Relaxed structures: CdAl2S4

In CdAl2S4, one Cd atom in 4 was replaced by In or Bi. All runs used one cell of 28 atoms, in which the atoms and the lattice relaxed.

CdAl2S4 (I41/amd), relaxed in LDA (GPAW):
{"group": "I4_1/amd", "origin": 2, "cell": {"a": 7.185, "c": 10.154}, "sites": [["Al", "8c", 0, 0, 0], ["Cd", "4b", 0, 0.25, 0.375], ["S", "16h", 0, 0.0275, 0.7637]]}

In substituting for Cd in CdAl2S4 (I41/amd), 1 in 4, relaxed in LDA (GPAW):
{"group": "P-4m2", "cell": {"a": 7.244, "c": 10.064}, "sites": [["Al", "4j", 0, 0.2508, 0.8769], ["Al", "4k", 0.2546, 0.5, 0.6258], ["Cd", "1b", 0.5, 0.5, 0], ["Cd", "2g", 0, 0.5, 0.2486], ["In", "1d", 0, 0, 0.5], ["S", "4j", 0, 0.2198, 0.114], ["S", "4j", 0, 0.284, 0.6367], ["S", "4k", 0.2209, 0.5, 0.8628], ["S", "4k", 0.2779, 0.5, 0.3873]]}

Bi substituting for Cd in CdAl2S4 (I41/amd), 1 in 4, relaxed in LDA (GPAW):
{"group": "P-4m2", "cell": {"a": 7.237, "c": 10.315}, "sites": [["Al", "4j", 0, 0.2537, 0.8812], ["Al", "4k", 0.2571, 0.5, 0.6302], ["Bi", "1d", 0, 0, 0.5], ["Cd", "1b", 0.5, 0.5, 0], ["Cd", "2g", 0, 0.5, 0.2488], ["S", "4j", 0, 0.2212, 0.1119], ["S", "4j", 0, 0.2916, 0.6499], ["S", "4k", 0.2249, 0.5, 0.8642], ["S", "4k", 0.2749, 0.5, 0.3908]]}
